Relaxed structures: V3Ru

One point defect at a time was put into V3Ru: V vacancy (next to 8 V); V vacancy (next to 4 Ru and 4 V); Ru vacancy. The perfect cell has 32 atoms. Its lattice was held, and the atoms relaxed.

A neutral V vacancy (next to 8 V) in V3Ru (Fm-3m), 32-atom cell, relaxed in r2SCAN:
{"group": "Fm-3m", "cell": {"a": 11.891}, "sites": [["Ru", "8c", 0.25, 0.25, 0.25], ["Ru", "24e", 0, 0, 0.2494], ["V", "4b", 0, 0, 0.5], ["V", "24d", 0, 0.25, 0.25], ["V", "32f", 0.1226, 0.1226, 0.1226], ["V", "32f", 0.1259, 0.1259, 0.3741]]}

A neutral V vacancy (next to 8 V) in V3Ru (Fm-3m), 32-atom cell, relaxed in PBEsol:
{"group": "Fm-3m", "cell": {"a": 11.816}, "sites": [["Ru", "8c", 0.25, 0.25, 0.25], ["Ru", "24e", 0, 0, 0.2497], ["V", "4b", 0, 0, 0.5], ["V", "24d", 0, 0.25, 0.25], ["V", "32f", 0.1228, 0.1228, 0.1228], ["V", "32f", 0.1257, 0.1257, 0.3743]]}

A neutral V vacancy (next to 8 V) in V3Ru (Fm-3m), 32-atom cell, relaxed in r2SCAN+SOC:
{"group": "Fm-3m", "cell": {"a": 11.891}, "sites": [["Ru", "8c", 0.25, 0.25, 0.25], ["Ru", "24e", 0, 0, 0.2494], ["V", "4b", 0, 0, 0.5], ["V", "24d", 0, 0.25, 0.25], ["V", "32f", 0.1226, 0.1226, 0.1226], ["V", "32f", 0.1259, 0.1259, 0.3741]]}

A neutral V vacancy (next to 4 Ru and 4 V) in V3Ru (Fm-3m), 32-atom cell, relaxed in r2SCAN:
{"group": "F-43m", "cell": {"a": 11.891}, "sites": [["Ru", "16e", 0.1269, 0.1269, 0.8731], ["Ru", "16e", 0.127, 0.127, 0.373], ["V", "4b", 0, 0, 0.5], ["V", "4c", 0.25, 0.25, 0.25], ["V", "4d", 0.25, 0.25, 0.75], ["V", "16e", 0.1181, 0.1181, 0.1181], ["V", "16e", 0.1236, 0.1236, 0.6236], ["V", "24f", 0, 0, 0.2497], ["V", "24g", 0.0007, 0.25, 0.25]]}

A neutral V vacancy (next to 4 Ru and 4 V) in V3Ru (Fm-3m), 32-atom cell, relaxed in PBEsol:
{"group": "F-43m", "cell": {"a": 11.816}, "sites": [["Ru", "16e", 0.1262, 0.1262, 0.8738], ["Ru", "16e", 0.1266, 0.1266, 0.3734], ["V", "4b", 0, 0, 0.5], ["V", "4c", 0.25, 0.25, 0.25], ["V", "4d", 0.25, 0.25, 0.75], ["V", "16e", 0.1192, 0.1192, 0.1192], ["V", "16e", 0.1239, 0.1239, 0.6239], ["V", "24f", 0, 0, 0.2494], ["V", "24g", 0.0006, 0.25, 0.25]]}

A neutral V vacancy (next to 4 Ru and 4 V) in V3Ru (Fm-3m), 32-atom cell, relaxed in r2SCAN+SOC:
{"group": "F-43m", "cell": {"a": 11.891}, "sites": [["Ru", "16e", 0.1269, 0.1269, 0.8731], ["Ru", "16e", 0.127, 0.127, 0.373], ["V", "4b", 0, 0, 0.5], ["V", "4c", 0.25, 0.25, 0.25], ["V", "4d", 0.25, 0.25, 0.75], ["V", "16e", 0.1182, 0.1182, 0.1182], ["V", "16e", 0.1236, 0.1236, 0.6236], ["V", "24f", 0, 0, 0.2497], ["V", "24g", 0.0007, 0.25, 0.25]]}

A neutral Ru vacancy in V3Ru (Fm-3m), 32-atom cell, relaxed in r2SCAN:
{"group": "Fm-3m", "cell": {"a": 11.891}, "sites": [["Ru", "4a", 0, 0, 0], ["Ru", "24d", 0, 0.25, 0.25], ["V", "8c", 0.25, 0.25, 0.25], ["V", "24e", 0, 0, 0.2477], ["V", "32f", 0.1215, 0.1215, 0.3785], ["V", "32f", 0.126, 0.126, 0.126]]}

A neutral Ru vacancy in V3Ru (Fm-3m), 32-atom cell, relaxed in PBEsol:
{"group": "Fm-3m", "cell": {"a": 11.816}, "sites": [["Ru", "4a", 0, 0, 0], ["Ru", "24d", 0, 0.25, 0.25], ["V", "8c", 0.25, 0.25, 0.25], ["V", "24e", 0, 0, 0.2478], ["V", "32f", 0.1216, 0.1216, 0.3784], ["V", "32f", 0.1258, 0.1258, 0.1258]]}

A neutral Ru vacancy in V3Ru (Fm-3m), 32-atom cell, relaxed in r2SCAN+SOC:
{"group": "Fm-3m", "cell": {"a": 11.891}, "sites": [["Ru", "4a", 0, 0, 0], ["Ru", "24d", 0, 0.25, 0.25], ["V", "8c", 0.25, 0.25, 0.25], ["V", "24e", 0, 0, 0.2477], ["V", "32f", 0.1214, 0.1214, 0.3786], ["V", "32f", 0.126, 0.126, 0.126]]}
